Crystal record: Zr6Ru2LiZn3 (I4mm)

This crystal was derived from Zr3RuZn2 (P4/mmm) by replacing 25% of the Zn by Li in an ordered pattern.

The geometry is from r2SCAN (500 eV cutoff) under symmetry constraints. Values from PBEsol and the machine-learned potential PET-OMAD-S follow a separate relaxation.

Computing times, on virtual CPUs of a shared AMD EPYC server
Method | k-points | One run
r2SCAN | 6×6×6 | 81 s on 1 CPU
PBEsol | 6×6×6 | 46 s on 1 CPU
r2SCAN+SOC | 6×6×6 | 1.7 min on 2 CPUs
PET-OMAD-S | n/a | under 1 s on 1 CPU
One run is the wall time to compute the 12-atom cell from scratch, at fixed geometry with those k-points, plus any analysis of its bands, orbitals and charges, which differs between methods.

The density of states is a broadened average over interpolated bands, and can be 20% or more from the value at the Fermi level itself.

Formation energy (eV/atom): r2SCAN gives −0.351, PBEsol gives −0.314, PET-OMAD-S gives −0.298
Volume per atom (Å³): r2SCAN gives 17.99, PBEsol gives 17.49, PET-OMAD-S gives 17.54
Bulk modulus (GPa): r2SCAN gives 122, PBEsol gives 125, PET-OMAD-S gives 116
Density of states within 0.4 eV of E_F (states/eV per atom): r2SCAN gives 0.57, PBEsol gives 0.62
Shear modulus (GPa): r2SCAN gives 53, PBEsol gives 51, PET-OMAD-S gives 42
Debye temperature from elasticity (K): r2SCAN gives 343, PBEsol gives 334, PET-OMAD-S gives 303

It has no band gap in r2SCAN, and the states at the Fermi level are mainly Zr d.

At 0 K, PBEsol finds no imaginary vibration at the zone centre. Its r2SCAN energy of mixing from Zr3RuZn2 and Zr3RuLi2 in the P4/mmm structure is −25 meV/atom.

data_Zr6Ru2LiZn3
_symmetry_space_group_name_H-M 'I4mm'
_symmetry_Int_Tables_number 107
_cell_length_a 4.667
_cell_length_b 4.667
_cell_length_c 19.826
_cell_angle_alpha 90
_cell_angle_beta 90
_cell_angle_gamma 90
loop_
_atom_site_label
_atom_site_fract_x
_atom_site_fract_y
_atom_site_fract_z
Li1 0 0 0.4154
Zn1 0 0 0.9165
Zn2 0 0 0.0839
Zn3 0 0 0.5824
Zr1 0 0.5 0.0005
Zr2 0 0.5 0.3308
Zr3 0 0.5 0.1695
Ru1 0 0 0.2504
Ru2 0 0 0.7497